Crystal record: VIr2Si3 (R3m)

This crystal was derived from VCo2Si3 (R3m; itself made from CoSi2 by substitution) by replacing Co by Ir.

We optimised the atoms and lattice with plane-wave r2SCAN in VASP, keeping the symmetry. For comparison we relaxed it with PBEsol (VASP) and the machine-learned potential SevenNet-0.

Computing times, on virtual CPUs of a shared Intel Xeon server
Method | k-points | One run
r2SCAN (VASP) | 11×11×11 | not given
r2SCAN (GPAW) | 11×11×11 | 9.8 min on 8 CPUs
PBEsol (VASP) | 11×11×11 | not given
mBEEF (VASP) | 11×11×11 | not given
SevenNet-0 | n/a | under 1 s on 1 CPU
One run is the wall time to compute the 6-atom cell from scratch, at fixed geometry with those k-points, plus any analysis of its bands, orbitals and charges, which differs between methods.

The density of states is a broadened average over interpolated bands, and can be 20% or more from the value at the Fermi level itself.

{"space_group": "R3m (No. 160, hexagonal axes)", "abc_angstrom": [3.989, 3.989, 20.15], "angles": [90, 90, 120], "sites": [["Si", "3a", 0, 0, 0.877], ["Si", "3a", 0, 0, 0.3763], ["Si", "3a", 0, 0, 0.1211], ["V", "3a", 0, 0, 0.6257], ["Ir", "3a", 0, 0, 0.9999], ["Ir", "3a", 0, 0, 0.5]]}

Property | Method and value
Formation energy (eV/atom) | r2SCAN gives −0.634, PBEsol gives −0.598, SevenNet-0 gives −0.520
Volume per atom (Å³) | r2SCAN gives 15.43, PBEsol gives 15.30, SevenNet-0 gives 15.83
Density of states within 0.4 eV of E_F (states/eV per atom) | r2SCAN gives 0.36, PBEsol gives 0.41

It has no band gap in r2SCAN, and the states at the Fermi level are mainly V d and Ir d.

At 0 K, SevenNet-0 finds almost no stiffness against one strain.